Relaxed structures: Cd2SeTe

In Cd2SeTe, one Se atom in 7 was replaced by P or S. All runs used one cell of 28 atoms, in which the atoms and the lattice relaxed.

Cd2SeTe (R3m), relaxed in vdW-DF-cx (SIESTA):
{"group": "R3m", "cell": {"a": 4.452, "c": 21.793}, "sites": [["Cd", "3a", 0, 0, 0.0056], ["Cd", "3a", 0, 0, 0.4944], ["Se", "3a", 0, 0, 0.1264], ["Te", "3a", 0, 0, 0.6236]]}

P substituting for Se in Cd2SeTe (R3m), 1 in 7, relaxed in r2SCAN (VASP):
{"group": "R3", "cell": {"a": 11.794, "c": 22.057}, "sites": [["Cd", "3a", 0, 0, 0.1303], ["Cd", "3a", 0, 0, 0.6483], ["Cd", "9b", 0.0474, 0.809, 0.3157], ["Cd", "9b", 0.0474, 0.8104, 0.8031], ["Cd", "9b", 0.1434, 0.4264, 0.1362], ["Cd", "9b", 0.1555, 0.4442, 0.6506], ["P", "3a", 0, 0, 0.0174], ["Se", "9b", 0.0494, 0.8105, 0.6832], ["Se", "9b", 0.1413, 0.4272, 0.0165], ["Te", "3a", 0, 0, 0.5189], ["Te", "9b", 0.0456, 0.8104, 0.1864], ["Te", "9b", 0.1418, 0.427, 0.5198]]}

P substituting for Se in Cd2SeTe (R3m), 1 in 7, relaxed in PBEsol (VASP):
{"group": "R3", "cell": {"a": 11.683, "c": 21.851}, "sites": [["Cd", "3a", 0, 0, 0.3518], ["Cd", "3a", 0, 0, 0.8695], ["Cd", "9b", 0.0447, 0.2228, 0.0162], ["Cd", "9b", 0.0505, 0.2402, 0.5304], ["Cd", "9b", 0.1422, 0.7141, 0.351], ["Cd", "9b", 0.1437, 0.714, 0.8634], ["P", "3a", 0, 0, 0.9826], ["Se", "9b", 0.0475, 0.2397, 0.6503], ["Se", "9b", 0.1439, 0.7163, 0.9834], ["Te", "3a", 0, 0, 0.481], ["Te", "9b", 0.0481, 0.2398, 0.1467], ["Te", "9b", 0.1439, 0.7121, 0.4802]]}

P substituting for Se in Cd2SeTe (R3m), 1 in 7, relaxed in vdW-DF-cx (SIESTA):
{"group": "R3", "cell": {"a": 11.667, "c": 21.926}, "sites": [["Cd", "3a", 0, 0, 0.3528], ["Cd", "3a", 0, 0, 0.8698], ["Cd", "9b", 0.0441, 0.2211, 0.0156], ["Cd", "9b", 0.0534, 0.2424, 0.5315], ["Cd", "9b", 0.1406, 0.713, 0.3497], ["Cd", "9b", 0.1454, 0.7144, 0.8644], ["P", "3a", 0, 0, 0.9819], ["Se", "9b", 0.0465, 0.2399, 0.6509], ["Se", "9b", 0.1453, 0.7175, 0.984], ["Te", "3a", 0, 0, 0.4817], ["Te", "9b", 0.0491, 0.2414, 0.1461], ["Te", "9b", 0.1427, 0.7102, 0.4791]]}

S substituting for Se in Cd2SeTe (R3m), 1 in 7, relaxed in r2SCAN (VASP):
{"group": "R3", "cell": {"a": 11.843, "c": 21.933}, "sites": [["Cd", "3a", 0, 0, 0.2765], ["Cd", "3a", 0, 0, 0.791], ["Cd", "9b", 0.0471, 0.8091, 0.9469], ["Cd", "9b", 0.049, 0.8111, 0.4573], ["Cd", "9b", 0.1422, 0.4281, 0.281], ["Cd", "9b", 0.149, 0.4364, 0.7918], ["S", "3a", 0, 0, 0.1599], ["Se", "9b", 0.049, 0.809, 0.826], ["Se", "9b", 0.1423, 0.4262, 0.16], ["Te", "3a", 0, 0, 0.6619], ["Te", "9b", 0.0471, 0.8109, 0.3279], ["Te", "9b", 0.1435, 0.4297, 0.6626]]}

S substituting for Se in Cd2SeTe (R3m), 1 in 7, relaxed in PBEsol (VASP):
{"group": "R3", "cell": {"a": 11.739, "c": 21.727}, "sites": [["Cd", "3a", 0, 0, 0.3519], ["Cd", "3a", 0, 0, 0.8664], ["Cd", "9b", 0.0458, 0.23, 0.0177], ["Cd", "9b", 0.0475, 0.2387, 0.5284], ["Cd", "9b", 0.1423, 0.7137, 0.8627], ["Cd", "9b", 0.1445, 0.7157, 0.3522], ["S", "3a", 0, 0, 0.983], ["Se", "9b", 0.0495, 0.2406, 0.6496], ["Se", "9b", 0.1423, 0.7157, 0.9836], ["Te", "3a", 0, 0, 0.4809], ["Te", "9b", 0.047, 0.2369, 0.1469], ["Te", "9b", 0.1442, 0.7136, 0.4815]]}

S substituting for Se in Cd2SeTe (R3m), 1 in 7, relaxed in vdW-DF-cx (SIESTA):
{"group": "R3", "cell": {"a": 11.735, "c": 21.744}, "sites": [["Cd", "3a", 0, 0, 0.1337], ["Cd", "3a", 0, 0, 0.6482], ["Cd", "9b", 0.0462, 0.8089, 0.8031], ["Cd", "9b", 0.0494, 0.8115, 0.3153], ["Cd", "9b", 0.1421, 0.4273, 0.1378], ["Cd", "9b", 0.1504, 0.4382, 0.6495], ["S", "3a", 0, 0, 0.0175], ["Se", "9b", 0.0496, 0.8092, 0.6824], ["Se", "9b", 0.1421, 0.4255, 0.0168], ["Te", "3a", 0, 0, 0.5189], ["Te", "9b", 0.0462, 0.8102, 0.1856], ["Te", "9b", 0.1432, 0.4301, 0.5201]]}
